Relaxed structures: CaCu2Zn3

One point defect at a time was put into CaCu2Zn3: Zn-on-Cu antisite; Zn vacancy. The perfect cell has 36 atoms. Its lattice was held, and the atoms relaxed.

CaCu2Zn3 (P6/mmm), relaxed in r2SCAN:
{"group": "P6/mmm", "cell": {"a": 5.245, "c": 4.054}, "sites": [["Ca", "1a", 0, 0, 0], ["Cu", "2c", "1/3", "2/3", 0], ["Zn", "3g", 0, 0.5, 0.5]]}

A neutral Zn-on-Cu antisite in CaCu2Zn3 (P6/mmm), 36-atom cell, relaxed in r2SCAN:
{"group": "R32", "cell": {"a": 9.085, "c": 24.326}, "sites": [["Ca", "9d", 0, 0.6619, 0], ["Ca", "9e", 0, 0.6661, 0.5], ["Cu", "3b", 0, 0, 0.5], ["Cu", "6c", 0, 0, 0.1674], ["Cu", "6c", 0, 0, 0.3335], ["Cu", "9d", 0, 0.3295, 0], ["Cu", "9e", 0, 0.3311, 0.5], ["Zn", "3a", 0, 0, 0], ["Zn", "18f", 0.0002, 0.1676, 0.915], ["Zn", "18f", 0.001, 0.1673, 0.5834], ["Zn", "18f", 0.0012, 0.1676, 0.7498]]}

A neutral Zn-on-Cu antisite in CaCu2Zn3 (P6/mmm), 36-atom cell, relaxed in PBEsol:
{"group": "R32", "cell": {"a": 9.007, "c": 24.289}, "sites": [["Ca", "9d", 0, 0.6661, 0], ["Ca", "9e", 0, 0.6619, 0.5], ["Cu", "3a", 0, 0, 0], ["Cu", "6c", 0, 0, 0.1665], ["Cu", "6c", 0, 0, 0.3326], ["Cu", "9d", 0, 0.331, 0], ["Cu", "9e", 0, 0.3295, 0.5], ["Zn", "3b", 0, 0, 0.5], ["Zn", "18f", 0.0002, 0.1676, 0.415], ["Zn", "18f", 0.001, 0.1672, 0.0834], ["Zn", "18f", 0.0012, 0.1675, 0.2498]]}

A neutral Zn vacancy in CaCu2Zn3 (P6/mmm), 36-atom cell, relaxed in r2SCAN:
{"group": "C2/m", "cell": {"a": 15.735, "b": 9.085, "c": 9.657, "beta": 122.9}, "sites": [["Ca", "4i", 0.0829, 0, 0.2526], ["Ca", "4i", 0.0833, 0.5, 0.75], ["Ca", "4i", 0.2485, 0, 0.7489], ["Cu", "8j", 0.0823, 0.1738, 0.7494], ["Cu", "8j", 0.0827, 0.3319, 0.2511], ["Cu", "8j", 0.2499, 0.1665, 0.2497], ["Zn", "2b", 0, 0.5, 0], ["Zn", "4e", 0.25, 0.25, 0], ["Zn", "4f", 0.25, 0.25, 0.5], ["Zn", "4i", 0.1644, 0, 0.9948], ["Zn", "4i", 0.1689, 0.5, 0.5001], ["Zn", "8j", 0.0816, 0.2503, 0.5014], ["Zn", "8j", 0.0834, 0.2498, 0.0019]]}

A neutral Zn vacancy in CaCu2Zn3 (P6/mmm), 36-atom cell, relaxed in PBEsol:
{"group": "C2/m", "cell": {"a": 15.601, "b": 9.007, "c": 9.622, "beta": 122.71}, "sites": [["Ca", "4i", 0.0831, 0.5, 0.752], ["Ca", "4i", 0.0831, 0, 0.2494], ["Ca", "4i", 0.249, 0.5, 0.2493], ["Cu", "8j", 0.0824, 0.3286, 0.2493], ["Cu", "8j", 0.0827, 0.1678, 0.7513], ["Cu", "8j", 0.25, 0.1667, 0.25], ["Zn", "2c", 0, 0, 0.5], ["Zn", "4e", 0.25, 0.25, 0], ["Zn", "4f", 0.25, 0.25, 0.5], ["Zn", "4i", 0.1649, 0.5, 0.496], ["Zn", "4i", 0.168, 0, 0.0003], ["Zn", "8j", 0.0817, 0.2524, 0.0014], ["Zn", "8j", 0.0834, 0.25, 0.5015]]}
